Relaxed structures: Ge7S2Se3Te2

One point defect at a time was put into Ge7S2Se3Te2: S vacancy (site 2 of 2); S-on-Te antisite (site 2 of 2); F interstitial. The perfect cell has 42 atoms. Its lattice was held, and the atoms relaxed.

A neutral S vacancy (site 2 of 2) in Ge7S2Se3Te2 (Cm), 42-atom cell, relaxed in r2SCAN:
41
Lattice="-3.8235 -5.9551 0.0443 3.8235 -5.9551 -0.0443 -3.9112 0 22.5548" pbc="T T T"
Se 1.934 -7.931 1.361
Se -1.873 -5.955 1.401
Se 1.934 -3.979 1.361
Ge -2.758 -7.948 2.932
Ge 1.048 -5.955 2.884
Ge -2.758 -3.962 2.932
Te -0.639 -7.946 4.759
Te -4.455 -5.955 4.775
Te -0.639 -3.964 4.759
Ge -1.62 -9.954 6.46
Ge -1.571 -5.955 6.54
Ge -1.62 -1.956 6.46
Te -3.299 -7.924 8.294
Te -3.299 -3.986 8.294
Te 0.541 -5.955 8.381
Ge -4.26 -5.955 9.955
Ge -0.438 -8.033 10.114
Ge -0.438 -3.877 10.114
Se -2.096 -5.955 11.522
Se -2.318 -9.761 11.802
Se -2.318 -2.149 11.802
Ge -3.05 -7.736 13.063
Ge -3.05 -4.174 13.063
S -1.21 -7.847 14.652
S -1.21 -4.063 14.652
Ge -4.437 -5.955 14.99
Ge -1.992 -5.955 15.837
Ge -1.998 -9.898 15.934
Ge -1.998 -2.012 15.934
S -0.487 -5.955 17.587
S -4.182 -7.994 17.74
S -4.182 -3.916 17.74
Ge -1.271 -7.992 19.016
Ge -1.271 -3.918 19.016
Ge -5.08 -5.955 19.067
Se -3.085 -9.938 20.725
Se -3.144 -5.955 20.747
Se -3.085 -1.972 20.725
Ge -0.125 -5.955 22.205
Ge -3.981 -7.95 22.266
Ge -3.981 -3.96 22.266

A neutral S vacancy (site 2 of 2) in Ge7S2Se3Te2 (Cm), 42-atom cell, relaxed in PBEsol:
41
Lattice="-3.5336 -5.9386 -0.0485 3.5336 -5.9386 0.0485 -3.0694 0 22.3859" pbc="T T T"
Se 1.974 -7.912 1.318
Se -1.549 -5.939 1.253
Se 1.974 -3.966 1.318
Ge -2.566 -7.926 2.856
Ge -2.566 -3.951 2.856
Ge 0.951 -5.939 2.952
Te -0.404 -7.932 4.633
Te -3.952 -5.939 4.613
Te -0.404 -3.946 4.633
Ge -1.452 -5.939 6.421
Ge -1.507 -9.916 6.508
Ge -1.507 -1.961 6.508
Te -2.832 -7.88 8.192
Te 0.705 -5.939 8.181
Te -2.832 -3.997 8.192
Ge -0.331 -8.031 10.09
Ge -3.952 -5.939 10.076
Ge -0.331 -3.846 10.09
Se -1.686 -9.836 11.54
Se -1.739 -5.939 11.489
Se -1.686 -2.041 11.54
Ge -2.691 -7.778 13.098
Ge -2.691 -4.099 13.098
S -0.704 -7.908 14.586
S -0.704 -3.969 14.586
Ge -3.783 -5.939 14.809
Ge -1.416 -5.939 15.786
Ge -1.586 -9.851 15.969
Ge -1.586 -2.026 15.969
S -3.294 -8.007 17.517
S 0.191 -5.939 17.494
S -3.294 -3.87 17.517
Ge -4.199 -5.939 18.901
Ge -0.708 -7.944 18.954
Ge -0.708 -3.933 18.954
Se -2.191 -9.921 20.516
Se -2.221 -5.939 20.546
Se -2.191 -1.956 20.516
Ge -3.181 -7.916 22.122
Ge -3.181 -3.961 22.122
Ge 0.364 -5.939 22.152

A neutral S-on-Te antisite (site 2 of 2) in Ge7S2Se3Te2 (Cm), 42-atom cell, relaxed in r2SCAN:
42
Lattice="-3.8235 -5.9551 0.0443 3.8235 -5.9551 -0.0443 -3.9112 0 22.5548" pbc="T T T"
Se -1.647 -5.955 1.41
Se 2.059 -7.954 1.502
Se 2.059 -3.957 1.502
Ge -2.648 -7.936 2.913
Ge -2.648 -3.974 2.913
Ge 1.209 -5.955 3.127
Te -0.545 -7.992 4.763
Te -0.545 -3.918 4.763
S -4.649 -5.955 4.933
Ge -1.574 -10.067 6.353
Ge -1.581 -5.955 6.441
Ge -1.574 -1.844 6.353
Te -3.273 -7.929 8.283
Te 0.501 -5.955 8.262
Te -3.273 -3.981 8.283
Ge -0.463 -7.97 9.95
Ge -4.227 -5.955 9.989
Ge -0.463 -3.94 9.95
Se -2.288 -9.92 11.682
Se -2.252 -5.955 11.672
Se -2.288 -1.99 11.682
Ge 0.665 -5.955 13.143
Ge -3.153 -7.936 13.178
Ge -3.153 -3.974 13.178
S -1.272 -7.936 14.759
S -5.103 -5.955 14.82
S -1.272 -3.974 14.759
Ge -2.089 -9.923 16.134
Ge -2.079 -5.955 16.123
Ge -2.089 -1.987 16.134
S -0.206 -5.955 17.7
S -4.045 -7.952 17.771
S -4.045 -3.958 17.771
Ge -1.031 -7.94 19.07
Ge -4.877 -5.955 19.143
Ge -1.031 -3.971 19.07
Se -2.879 -9.929 20.797
Se -2.879 -1.981 20.797
Se -2.918 -5.955 20.855
Ge -3.818 -7.927 22.337
Ge -7.556 -5.955 22.31
Ge -3.818 -3.984 22.337

A neutral S-on-Te antisite (site 2 of 2) in Ge7S2Se3Te2 (Cm), 42-atom cell, relaxed in PBEsol:
42
Lattice="-3.5336 -5.9386 -0.0485 3.5336 -5.9386 0.0485 -3.0694 0 22.3859" pbc="T T T"
Se -1.424 -5.939 1.372
Se 2.05 -7.959 1.485
Se 2.05 -3.918 1.485
Ge -2.476 -7.901 2.87
Ge -2.476 -3.976 2.87
Ge 1.216 -5.939 3.137
Te -0.352 -7.932 4.717
S -3.997 -5.939 4.726
Te -0.352 -3.945 4.717
Ge -1.344 -10.05 6.303
Ge -1.344 -1.828 6.303
Ge -1.439 -5.939 6.43
Te -2.792 -7.944 8.169
Te 0.69 -5.939 8.234
Te -2.792 -3.933 8.169
Ge -3.798 -5.939 9.887
Ge -0.317 -7.929 9.975
Ge -0.317 -3.949 9.975
Se -1.774 -9.896 11.572
Se -1.766 -5.939 11.564
Se -1.774 -1.981 11.572
Ge -2.702 -7.922 13.108
Ge -2.702 -3.955 13.108
Ge 0.845 -5.939 13.164
S -4.265 -5.939 14.607
S -0.735 -7.919 14.652
S -0.735 -3.958 14.652
Ge -1.602 -5.939 16.048
Ge -1.596 -9.893 16.058
Ge -1.596 -1.985 16.058
S -3.19 -7.93 17.567
S 0.332 -5.939 17.609
S -3.19 -3.947 17.567
Ge -0.557 -7.909 19.002
Ge -4.083 -5.939 18.967
Ge -0.557 -3.968 19.002
Se -2.071 -9.907 20.638
Se -2.071 -1.97 20.638
Se -2.081 -5.939 20.651
Ge -6.534 -5.939 22.091
Ge -3.056 -7.914 22.183
Ge -3.056 -3.963 22.183

A neutral F interstitial in Ge7S2Se3Te2 (Cm), 42-atom cell, relaxed in r2SCAN:
43
Lattice="-3.8235 -5.9551 0.0443 3.8235 -5.9551 -0.0443 -3.9112 0 22.5548" pbc="T T T"
Se 2.647 -4.535 0.956
Se 1.998 -7.963 1.491
Se -1.688 -5.825 1.506
F 1.008 -2.983 2.192
Ge 1.221 -5.863 2.701
Ge -2.712 -3.885 2.986
Ge -2.848 -7.413 3.181
Te -0.633 -7.831 4.864
Te -0.646 -3.857 4.927
Te -0.767 -11.741 4.988
Ge -1.767 -9.756 6.54
Ge -1.648 -5.845 6.537
Ge -1.743 -1.881 6.576
Te 0.481 -5.925 8.379
Te -3.396 -3.962 8.404
Te -3.406 -7.888 8.462
Ge -0.417 -7.944 10.062
Ge -4.396 -5.924 10.104
Ge -0.615 -3.897 10.058
Se -2.401 -9.871 11.74
Se -2.346 -6.041 11.703
Se -2.18 -2.172 11.662
Ge -3.264 -7.96 13.225
Ge 0.523 -5.86 13.163
Ge -2.969 -4.082 13.255
S -0.941 -4.41 14.604
S -1.318 -8.089 14.686
S -5.223 -5.807 14.804
Ge -2.138 -1.832 16.042
Ge -1.821 -6.151 16.104
Ge -2.132 -9.925 16.158
S 0.208 -6.485 17.427
S -3.935 -4.139 17.6
S -4.112 -7.796 17.697
Ge -0.961 -3.842 18.953
Ge -4.566 -2.243 18.96
Ge -4.828 -5.937 19.085
Se -2.478 -2.443 20.438
Se -2.78 -6.143 20.655
Se -2.868 -9.848 20.802
Ge -3.415 -4.183 22.124
Ge -7.461 -5.984 22.199
Ge -3.82 -7.929 22.264

A neutral F interstitial in Ge7S2Se3Te2 (Cm), 42-atom cell, relaxed in PBEsol:
43
Lattice="-3.5336 -5.9386 -0.0485 3.5336 -5.9386 0.0485 -3.0694 0 22.3859" pbc="T T T"
Se -1.008 -10.294 0.988
Se -1.289 -5.954 1.192
Se 1.994 -7.898 1.413
F 0.843 -3.128 2.451
Ge 1.118 -5.849 2.734
Ge -2.516 -3.794 2.91
Ge -2.528 -7.338 3.006
Te -0.378 -7.846 4.719
Te -4.063 -5.788 4.871
Te -0.466 -3.926 4.897
Ge -1.558 -9.745 6.501
Ge -1.54 -5.833 6.505
Ge -1.524 -1.924 6.554
Te -2.893 -7.893 8.35
Te 0.655 -5.914 8.339
Te -2.893 -3.953 8.301
Ge -3.937 -5.921 10.037
Ge -0.356 -7.886 10.057
Ge -0.399 -3.931 10.066
Se -1.788 -9.921 11.624
Se -1.797 -5.999 11.626
Se -1.779 -2.043 11.616
Ge -2.727 -7.958 13.154
Ge 0.812 -5.93 13.193
Ge -2.672 -4.024 13.166
S -0.698 -8.014 14.611
S -4.223 -5.977 14.574
S -0.647 -4.139 14.612
Ge -1.578 -9.939 16.017
Ge -1.484 -6.063 16.035
Ge -1.547 -1.97 16.024
S -3.107 -4.071 17.428
S -3.087 -7.977 17.462
S 0.547 -6.197 17.472
Ge -0.383 -8.077 18.873
Ge -4.03 -5.949 18.864
Ge -0.427 -3.959 18.911
Se -1.81 -2.256 20.369
Se -1.91 -9.984 20.497
Se -1.938 -6.053 20.465
Ge -6.419 -6.005 21.885
Ge -2.745 -4.115 21.988
Ge -3.013 -7.884 22.09
